Relaxed structures: TiTaWRu

One point defect at a time was put into TiTaWRu: Ti vacancy; Ta vacancy; W vacancy. The perfect cell has 32 atoms. Its lattice was held, and the atoms relaxed.

A neutral Ti vacancy in TiTaWRu (P4mm), 32-atom cell, relaxed in r2SCAN:
{"group": "I4mm", "cell": {"a": 8.904, "c": 12.695}, "sites": [["Ru", "8d", 0, 0.2489, 0.1232], ["Ru", "8d", 0, 0.2541, 0.6236], ["Ta", "2a", 0, 0, 0.2409], ["Ta", "2a", 0, 0, 0.7399], ["Ta", "4b", 0, 0.5, 0.2462], ["Ta", "8c", 0.2498, 0.2498, 0.2485], ["Ti", "2a", 0, 0, 0.9962], ["Ti", "4b", 0, 0.5, 0.4988], ["Ti", "8c", 0.2497, 0.2497, 0.0027], ["W", "8d", 0, 0.24, 0.3801], ["W", "8d", 0, 0.2517, 0.8753]]}

A neutral Ti vacancy in TiTaWRu (P4mm), 32-atom cell, relaxed in PBEsol:
{"group": "I4mm", "cell": {"a": 8.855, "c": 12.604}, "sites": [["Ru", "8d", 0, 0.2488, 0.1227], ["Ru", "8d", 0, 0.2534, 0.6231], ["Ta", "2a", 0, 0, 0.242], ["Ta", "2a", 0, 0, 0.74], ["Ta", "4b", 0, 0.5, 0.2466], ["Ta", "8c", 0.2497, 0.2497, 0.2484], ["Ti", "2a", 0, 0, 0.9969], ["Ti", "4b", 0, 0.5, 0.499], ["Ti", "8c", 0.25, 0.25, 0.5022], ["W", "8d", 0, 0.2417, 0.3803], ["W", "8d", 0, 0.2512, 0.8759]]}

A neutral Ta vacancy in TiTaWRu (P4mm), 32-atom cell, relaxed in r2SCAN:
{"group": "I4mm", "cell": {"a": 8.904, "c": 12.695}, "sites": [["Ru", "8d", 0, 0.2486, 0.1239], ["Ru", "8d", 0, 0.2545, 0.6225], ["Ta", "2a", 0, 0, 0.251], ["Ta", "4b", 0, 0.5, 0.2489], ["Ta", "8c", 0.2469, 0.2469, 0.745], ["Ti", "2a", 0, 0, 0.0091], ["Ti", "2a", 0, 0, 0.5067], ["Ti", "4b", 0, 0.5, 0.0031], ["Ti", "8c", 0.2495, 0.2495, 0.9998], ["W", "8d", 0, 0.2386, 0.8738], ["W", "8d", 0, 0.2524, 0.3757]]}

A neutral Ta vacancy in TiTaWRu (P4mm), 32-atom cell, relaxed in PBEsol:
{"group": "I4mm", "cell": {"a": 8.855, "c": 12.604}, "sites": [["Ru", "8d", 0, 0.2487, 0.1235], ["Ru", "8d", 0, 0.2535, 0.6222], ["Ta", "2a", 0, 0, 0.2507], ["Ta", "4b", 0, 0.5, 0.2488], ["Ta", "8c", 0.2469, 0.2469, 0.7453], ["Ti", "2a", 0, 0, 0.0078], ["Ti", "2a", 0, 0, 0.507], ["Ti", "4b", 0, 0.5, 0.0025], ["Ti", "8c", 0.2495, 0.2495, 0.9998], ["W", "8d", 0, 0.2399, 0.8741], ["W", "8d", 0, 0.2521, 0.3763]]}

A neutral W vacancy in TiTaWRu (P4mm), 32-atom cell, relaxed in r2SCAN:
{"group": "I4mm", "cell": {"a": 8.904, "c": 12.695}, "sites": [["Ru", "2a", 0, 0, 0.1246], ["Ru", "2a", 0, 0, 0.625], ["Ru", "4b", 0, 0.5, 0.1244], ["Ru", "8c", 0.2498, 0.2498, 0.1227], ["Ta", "8d", 0, 0.2438, 0.7497], ["Ta", "8d", 0, 0.2513, 0.2473], ["Ti", "8d", 0, 0.2428, 0.998], ["Ti", "8d", 0, 0.2516, 0.501], ["W", "2a", 0, 0, 0.376], ["W", "4b", 0, 0.5, 0.3768], ["W", "8c", 0.2492, 0.2492, 0.3753]]}

A neutral W vacancy in TiTaWRu (P4mm), 32-atom cell, relaxed in PBEsol:
{"group": "I4mm", "cell": {"a": 8.855, "c": 12.604}, "sites": [["Ru", "2a", 0, 0, 0.1243], ["Ru", "2a", 0, 0, 0.6243], ["Ru", "4b", 0, 0.5, 0.124], ["Ru", "8c", 0.2498, 0.2498, 0.1223], ["Ta", "8d", 0, 0.2441, 0.7498], ["Ta", "8d", 0, 0.2512, 0.2475], ["Ti", "8d", 0, 0.2432, 0.998], ["Ti", "8d", 0, 0.2513, 0.5008], ["W", "2a", 0, 0, 0.3765], ["W", "4b", 0, 0.5, 0.3773], ["W", "8c", 0.2494, 0.2494, 0.3758]]}
